Relaxed structures: BaMg2Sb2

One point defect at a time was put into BaMg2Sb2: Mg-on-Sb antisite; Sb interstitial; O interstitial. The perfect cell has 40 atoms. Its lattice was held, and the atoms relaxed.

A neutral Mg-on-Sb antisite in BaMg2Sb2 (C2/c), 40-atom cell, spin-polarized, relaxed in r2SCAN:
40
Lattice="11.625 0 -0.0682 -5.0756 8.6473 6.4124 -5.0756 -8.6473 6.4124" pbc="T T T"
Sb 2.421 -1.561 1.927
Ba -1.11 -0.759 2.014
Mg 4.956 -1.116 3.19
Mg -1.229 3.189 3.178
Mg 1.917 0.874 3.253
Mg 7.545 -3.061 3.581
Sb 4.369 1.472 4.438
Ba 1.968 4.779 4.39
Sb -1.539 5.679 4.411
Ba 2.066 -3.684 4.824
Sb -1.449 -3.039 4.776
Ba -3.798 0.585 5.016
Sb -0.286 1.381 5.074
Sb 5.492 6.064 5.149
Sb 5.427 -2.773 5.438
Mg 2.308 -7.836 6.125
Mg 5.083 3.513 6.208
Mg -3.66 5.392 6.34
Mg -0.523 7.519 6.275
Mg 5.016 -5.387 6.424
Mg 2.241 1.222 6.423
Mg -0.626 -1.015 6.479
Mg -3.69 -3.407 6.628
Mg 2.094 6.78 7.473
Sb -4.156 2.935 7.632
Sb -4.105 -5.958 7.721
Ba -0.674 3.814 7.729
Ba -0.593 -5.307 7.756
Sb 1.879 -1.237 7.757
Sb 2.798 3.599 7.96
Ba -6.305 -0.611 8.196
Sb 2.825 -5.967 8.273
Sb -2.829 -1.389 8.31
Mg 2.457 -3.349 9.521
Mg -3.262 1.104 9.501
Mg -6.294 3.404 9.496
Mg -0.377 -0.848 9.567
Sb -0.767 1.744 10.619
Ba 2.644 0.541 11.202
Sb -5.461 1.36 11.337

A neutral Mg-on-Sb antisite in BaMg2Sb2 (C2/c), 40-atom cell, spin-polarized, relaxed in PBEsol (doubtful):
40
Lattice="11.3965 0 0.0835 -4.892 8.3594 6.4325 -4.892 -8.3594 6.4325" pbc="T T T"
Sb 2.51 -1.541 1.961
Ba -1.007 -0.511 2.138
Sb 7.724 2.369 2.104
Mg 5.051 -1.017 3.166
Mg -1.229 3.147 3.191
Mg 2.007 0.84 3.307
Mg 7.351 -3.045 3.69
Ba 1.917 4.475 4.416
Sb 4.42 1.539 4.455
Sb -1.573 5.612 4.452
Sb -1.42 -2.82 4.73
Ba 2.061 -3.61 4.771
Ba -3.65 0.443 5.1
Sb -0.181 1.403 5.135
Sb 5.308 -2.516 5.624
Sb 5.18 6.078 5.577
Mg 2.476 -7.605 6.181
Mg -0.225 7.242 6.312
Mg 5.005 3.401 6.437
Mg -3.632 5.267 6.428
Mg 2.323 1.007 6.464
Mg 4.932 -5.163 6.628
Mg -3.602 -3.283 6.606
Mg -0.549 -0.961 6.595
Mg 2.443 6.335 7.415
Sb -3.97 2.758 7.636
Ba -0.568 3.715 7.703
Sb -3.937 -5.799 7.762
Ba -0.459 -4.88 7.803
Sb 1.918 -1.47 7.829
Ba -6.101 -0.471 8.294
Sb 2.81 3.152 8.28
Sb -2.691 -1.428 8.448
Mg -6.042 3.286 9.537
Mg -3.03 1.081 9.631
Mg -0.226 -0.813 9.685
Mg 2.4 -3.375 9.831
Sb -0.527 1.852 10.656
Ba 2.775 0.586 11.389
Sb -5.137 1.44 11.519

A neutral Sb interstitial in BaMg2Sb2 (C2/c), 40-atom cell, relaxed in r2SCAN:
41
Lattice="11.625 0 -0.0682 -5.0756 8.6473 6.4124 -5.0756 -8.6473 6.4124" pbc="T T T"
Sb 2.269 -1.202 1.847
Ba -1.277 -0.417 1.935
Mg 4.908 -1.161 2.899
Mg 7.595 -3.393 3.106
Mg -1.066 3.295 3.065
Mg 2.168 1.22 3.307
Sb 4.752 3.257 4.112
Sb -1.534 -2.909 4.394
Ba 1.906 5.184 4.377
Ba 2.055 -3.542 4.452
Sb -1.709 5.613 4.473
Sb 5.415 -2.962 4.996
Sb 4.487 0.546 5.03
Sb -0.159 1.494 5.048
Ba -3.813 1.22 5.062
Sb 5.385 6.292 5.346
Mg 2.277 -7.794 6.208
Mg -0.722 -0.997 6.246
Mg 5.091 -5.422 6.291
Mg -3.712 -3.24 6.304
Mg -0.735 7.473 6.307
Mg -3.722 5.547 6.47
Mg 2.095 0.782 6.577
Mg 4.913 3.798 6.786
Ba -0.517 -4.871 7.242
Sb 1.825 6.958 7.417
Sb -3.965 -5.72 7.645
Sb 1.662 -1.817 7.582
Ba -0.468 3.735 7.801
Sb -4.075 3.193 7.859
Sb -2.905 -1.257 8.074
Sb 3.035 -5.959 8.177
Ba -6.422 -0.797 8.214
Sb 2.919 2.657 8.464
Mg -0.38 -1.001 9.398
Mg -3.24 1.114 9.484
Mg 2.2 -3.624 9.709
Mg -6.227 3.183 9.747
Sb -0.719 1.495 10.661
Ba -8.939 0.538 11.382
Sb -5.352 1.191 11.383

A neutral Sb interstitial in BaMg2Sb2 (C2/c), 40-atom cell, relaxed in PBEsol:
41
Lattice="11.3965 0 0.0835 -4.892 8.3594 6.4325 -4.892 -8.3594 6.4325" pbc="T T T"
Sb 2.25 -1.29 1.986
Ba -1.135 -0.364 2.002
Sb 7.884 2.417 2.011
Mg 4.901 -1.124 2.946
Mg -1.102 3.249 3.069
Mg 7.413 -3.264 3.343
Mg 2.302 1.202 3.39
Sb 4.606 3.244 4.194
Ba 1.785 5.04 4.367
Sb -1.691 5.59 4.446
Ba 2.06 -3.65 4.508
Sb -1.471 -2.716 4.456
Ba -3.493 0.851 5.131
Sb -0.006 1.573 5.091
Sb 4.605 0.511 5.158
Sb 5.285 -2.694 5.304
Sb 5.252 6.209 5.554
Mg 2.423 -7.598 6.248
Mg -0.474 -0.92 6.335
Mg -3.61 -3.179 6.358
Mg -0.626 7.261 6.427
Mg 4.992 -5.253 6.516
Mg -3.646 5.33 6.481
Mg 2.199 0.783 6.655
Mg 4.755 3.667 6.921
Ba -0.455 -4.62 7.371
Sb 1.939 6.573 7.46
Sb 1.86 -1.85 7.637
Sb -3.83 -5.631 7.687
Sb -3.967 2.922 7.777
Ba -0.397 3.689 7.79
Sb -2.668 -1.271 8.124
Ba -6.14 -0.527 8.279
Sb 2.896 2.497 8.721
Mg -0.162 -0.964 9.478
Mg -3.001 1.051 9.581
Mg -6.007 3.133 9.751
Mg 2.195 -3.537 9.913
Sb -0.507 1.603 10.672
Ba -8.595 0.469 11.453
Sb -5.055 1.259 11.509

A neutral O interstitial in BaMg2Sb2 (C2/c), 40-atom cell, relaxed in r2SCAN:
41
Lattice="11.625 0 -0.0682 -5.0756 8.6473 6.4124 -5.0756 -8.6473 6.4124" pbc="T T T"
Ba 10.369 -0.544 1.508
Sb 2.278 -1.242 1.834
Mg 4.881 -1.02 2.929
Mg 7.624 -3.273 3.147
Mg 1.924 1.295 3.133
Mg -1.052 3.269 3.11
O 3.34 2.624 3.578
Sb -1.497 -2.747 4.418
Sb -1.474 5.697 4.469
Ba 1.998 -3.487 4.6
Sb 4.483 1.195 4.634
Ba 2.081 4.764 4.606
Ba -3.634 0.68 5.008
Sb 5.492 -2.646 5.115
Sb -0.172 1.494 5.12
Sb 5.513 5.737 5.109
Mg 2.219 -7.678 6.298
Mg 4.983 -5.224 6.321
Mg -3.617 -3.262 6.35
Mg -0.671 7.623 6.285
Mg -0.644 -1.002 6.431
Mg -3.583 5.429 6.417
Mg 2.228 0.875 6.456
Mg 5.195 3.304 6.471
Sb 1.845 7.037 7.433
Sb -4.144 -5.764 7.48
Sb 1.805 -1.587 7.687
Sb -3.929 2.997 7.778
Ba -0.45 3.717 7.887
Ba -0.543 -5.033 7.972
Ba -6.309 -0.679 8.249
Sb 2.972 -5.938 8.346
Sb -2.817 -1.434 8.3
Sb 3.012 2.834 8.311
Mg 2.555 -3.452 9.628
Mg -0.327 -1.031 9.59
Mg -3.198 1.041 9.597
Mg -6.144 3.378 9.641
Sb -0.713 1.508 10.801
Ba -8.887 0.658 11.227
Sb -5.361 1.463 11.483

A neutral O interstitial in BaMg2Sb2 (C2/c), 40-atom cell, relaxed in PBEsol:
41
Lattice="11.3965 0 0.0835 -4.892 8.3594 6.4325 -4.892 -8.3594 6.4325" pbc="T T T"
Ba -1.181 -0.463 1.636
Sb 2.27 -1.324 1.942
Sb 7.881 2.504 2.148
Mg 4.882 -1.013 2.962
Mg -0.994 3.186 3.111
Mg 1.975 1.214 3.242
Mg 7.478 -3.172 3.35
O 3.359 2.598 3.655
Sb -1.408 -2.565 4.425
Sb -1.389 5.628 4.439
Ba 2.019 -3.524 4.673
Sb 4.49 1.11 4.732
Ba 2.072 4.602 4.655
Ba -3.483 0.572 5.061
Sb -0.111 1.524 5.21
Sb 5.425 5.67 5.318
Sb 5.418 -2.386 5.356
Mg 2.3 -7.428 6.373
Mg -3.473 -3.194 6.369
Mg -3.442 5.218 6.414
Mg -0.548 7.402 6.391
Mg -0.538 -0.96 6.54
Mg 2.26 0.81 6.53
Mg 4.943 -4.998 6.555
Mg 5.121 3.204 6.637
Sb -3.951 -5.704 7.493
Sb 1.972 6.684 7.482
Sb 1.898 -1.666 7.741
Sb -3.771 2.792 7.771
Ba -0.358 3.673 7.922
Ba -0.428 -4.781 8.065
Ba -6.08 -0.478 8.268
Sb -2.667 -1.466 8.409
Sb 3.009 2.635 8.54
Mg -5.923 3.296 9.64
Mg -0.174 -0.951 9.656
Mg -3.003 0.993 9.73
Mg 2.597 -3.358 9.845
Sb -0.521 1.622 10.862
Ba -8.566 0.505 11.278
Sb -5.106 1.539 11.625
